Orthorhombic Ag5Cl3Br2 from first principles

Ag5Cl3Br2 was modelled from Ag5Cl3I2 (Immm; itself made from AgCl by substitution) by replacing I by Br.

Method
The geometry is from PBEsol (VASP, 450 eV cutoff) under symmetry constraints. Single-point runs followed with the hybrid HSE06@PBE (GPAW). Values from the machine-learned potential PET-OMAD-S follow a separate relaxation.

Computing times, on virtual CPUs of a shared server
Method | k-points | One run
PBEsol (VASP) | 6×6×6 | not given
HSE06@PBE (GPAW) | 3×3×3 | 9 min on 4 CPUs
PET-OMAD-S | n/a | under 1 s on 1 CPU
One run is the wall time to compute the 10-atom cell from scratch, at fixed geometry with those k-points, plus any analysis of its bands, orbitals and charges, which differs between methods.

The formation energy's elemental references include the Br2 molecule.

Structure
The crystal is orthorhombic (Immm). Its primitive cell in extended XYZ format, in Å:
10
Lattice="0 -3.9216 0 -5.5525 0 0 2.7762 1.9608 -9.7529" pbc="T T T"
Cl -2.776 0 -1.868
Cl 0 -1.961 0
Cl 0 -1.961 -7.885
Ag 0 0 -1.871
Ag -2.776 -1.961 0
Ag -2.776 -1.961 -7.881
Ag 0 0 -5.962
Ag -2.776 -1.961 -3.791
Br -2.776 0 -5.878
Br 0 -1.961 -3.875

Properties
Band gap (eV): PBEsol gives 0.59, HSE06@PBE gives 2.13
Formation energy (eV/atom): PBEsol gives −0.401, PET-OMAD-S gives −0.397
Volume per atom (Å³): PBEsol gives 21.24, PET-OMAD-S gives 21.25
Bulk modulus (GPa): PET-OMAD-S gives 55
Harmonic-mean electron mass (m_e): PBEsol gives 0.219

In PBEsol the gap is indirect; the valence edge is mainly Ag d and Br p; the conduction edge is mainly Ag s. The tight-binding model GFN1-xTB disagrees on the harmonic-mean electron mass, giving 0.688 m_e.

Stability
At 0 K, PET-OMAD-S finds no imaginary vibration in a supercell of 80 atoms.